Relaxed structures: NbWS2Te2

Shear strain was applied to NbWS2Te2 between [11-20] and [0001]. The strain is the decrease of the right angle between them, in hundredths of a radian. Indices refer to the conventional cell of the ordered crystal (P-6m2). Only the atoms relaxed in the strained cells.

NbWS2Te2 (P-6m2), +0.75% shear strain between [11-20] and [0001], relaxed in r2SCAN+rVV10 (VASP):
{"group": "C2", "cell": {"a": 3.332, "b": 5.77, "c": 13.741, "beta": 90.43}, "sites": [["Nb", "2a", 0, 0.9992, 0], ["S", "4c", 0.0032, 0.0008, 0.6102], ["Te", "4c", 0.0042, 0.3325, 0.1468], ["W", "2b", 0, 0.3341, 0.5]]}

NbWS2Te2 (P-6m2), +0.75% shear strain between [11-20] and [0001], relaxed in rev-vdW-DF2 (VASP):
{"group": "C2", "cell": {"a": 3.319, "b": 5.749, "c": 13.64, "beta": 90.43}, "sites": [["Nb", "2a", 0, 0.9997, 0], ["S", "4c", 0.0033, 0.0002, 0.6121], ["Te", "4c", 0.0042, 0.3331, 0.1498], ["W", "2b", 0, 0.3336, 0.5]]}

NbWS2Te2 (P-6m2), +1.5% shear strain between [11-20] and [0001], relaxed in r2SCAN+rVV10 (VASP):
{"group": "C2", "cell": {"a": 3.332, "b": 5.77, "c": 13.741, "beta": 90.86}, "sites": [["Nb", "2a", 0, 0.9993, 0], ["S", "4c", 0.0065, 0.0007, 0.6102], ["Te", "4c", 0.0085, 0.3327, 0.1468], ["W", "2b", 0, 0.334, 0.5]]}

NbWS2Te2 (P-6m2), +1.5% shear strain between [11-20] and [0001], relaxed in rev-vdW-DF2 (VASP):
{"group": "C2", "cell": {"a": 3.319, "b": 5.749, "c": 13.641, "beta": 90.86}, "sites": [["Nb", "2a", 0, 0.9993, 0], ["S", "4c", 0.0065, 0.0007, 0.6121], ["Te", "4c", 0.0084, 0.3326, 0.1498], ["W", "2b", 0, 0.3341, 0.5]]}

NbWS2Te2 (P-6m2), +2.25% shear strain between [11-20] and [0001], relaxed in r2SCAN+rVV10 (VASP):
{"group": "C2", "cell": {"a": 3.332, "b": 5.77, "c": 13.742, "beta": 91.29}, "sites": [["Nb", "2a", 0, 0.9986, 0], ["S", "4c", 0.0097, 0.0015, 0.6102], ["Te", "4c", 0.0127, 0.3319, 0.1468], ["W", "2b", 0, 0.3348, 0.5]]}

NbWS2Te2 (P-6m2), +2.25% shear strain between [11-20] and [0001], relaxed in rev-vdW-DF2 (VASP):
{"group": "C2", "cell": {"a": 3.319, "b": 5.749, "c": 13.641, "beta": 91.29}, "sites": [["Nb", "2a", 0, 0.9985, 0], ["S", "4c", 0.0098, 0.0015, 0.6121], ["Te", "4c", 0.0127, 0.3318, 0.1498], ["W", "2b", 0, 0.3348, 0.5]]}
